Crystal record: ScNi6O8 (P-1)

The starting structure is that of Cu6InO8 (R-3m), with Cu replaced by Ni, and In replaced by Sc.

Method
VASP relaxed the atoms and the lattice in PBE+U, with PBE PAW potentials (O, Sc_sv, Ni_pv), a 520 eV cutoff, Gaussian smearing of 0.05 eV, U = 6.2 eV on Ni d and 5×5×5 k-points along the computed cell's own vectors. The spins are collinear and spin–orbit coupling is left out, so no moment has an orbital part. An atom's moment is the part within a sphere round it, so the atoms' moments needn't add up to the cell's. In a test, such moments on V to Ni lay typically 0.2 to 0.4 μB from measured ordered moments. In a test, a search of spin orders like the one below ended with antiparallel spins for three in four known antiferromagnets, and with parallel ones for seven in eight ferromagnets.

Computing times, on virtual CPUs of a shared Intel Xeon server
Method | k-points | Work | Runs | Total CPU time
PBE+U (VASP) | 5×5×5 | 1 cell of 15 atoms, relaxed | 26 | 61 h
A total includes any relaxation, mostly from another method's geometry, and further runs for band edges, spin states, other properties or references, whose cells and meshes can differ.

The relaxed crystal lies within 0.1 Å of the higher symmetry C2/m. In a test of crystals so near a higher symmetry, about one in twenty had stopped over 1 meV per atom short of its minimum. The PBE+U formation energy is against the pure elements, each relaxed by the same method but with no U on Ni. It includes the fitted corrections of Wang et al. (2021) that the Materials Project uses: −0.687 eV for each O and −2.541 eV for each Ni. In a test on known compounds, such values lay typically 0.05 eV per atom from measured enthalpies, and over 0.18 in one case of ten. It doesn't show whether the crystal is stable against other compounds.

Structure
The crystal is triclinic, P-1 (No. 2), with a = 6.520 Å, b = 6.554 Å, c = 6.578 Å, α = 60.6°, β = 60.5°, γ = 60.5°. These and the sites are of the conventional cell, and the computed one has 15 atoms.

Element | Site | Position | Spin moment in PBE+U (μB)
O | 2i | 0.6428, 0.5816, 0.1333 | 0.01
O | 2i | 0.6391, 0.1405, 0.1394 | 0.00
O | 2i | 0.6390, 0.1418, 0.5824 | 0.02
O | 2i | 0.0826, 0.1367, 0.1372 | 0.03
Sc | 1d | 1/2, 0, 0 | 0.01
Ni | 1c | 0, 1/2, 0 | 1.70
Ni | 1b | 0, 0, 1/2 | 1.73
Ni | 1a | 0, 0, 0 | 1.66
Ni | 1f | 1/2, 0, 1/2 | 1.72
Ni | 1e | 1/2, 1/2, 0 | 1.66
Ni | 1h | 1/2, 1/2, 1/2 | −1.72

Results
Net spin moment of the 15-atom cell: PBE+U gives 7.00 μB
Formation energy: PBE+U gives −1.362 eV/atom
Volume: PBE+U gives 13.41 Å³ per atom

In PBE+U the state given has antiparallel spins that don't cancel, and no gap or one of under 0.1 eV. Its spins started with sizes of 3 μB on Ni. The crystal was first relaxed from a start with parallel spins, and two other patterns of signs were then tried at that geometry. The lower lay 113 meV per atom of Ni below the first state, so it was relaxed in its turn and was taken further. The first had parallel spins, with a net moment of 10.32 μB for this cell. An order that wasn't tried may lie lower. While the symmetry was kept, the lowest of these states had partly filled d levels and no gap. So it was relaxed again with no symmetry, which lets the d orbitals fill otherwise. That lowered it by 17 meV per atom, and gave the structure and values here. The orders weren't compared again. Any distortions of under 0.02 Å were then averaged out. The crystal started in the space group R-3m and ended in P-1. That change may belong to this one state at 0 K, and need not be seen in a sample.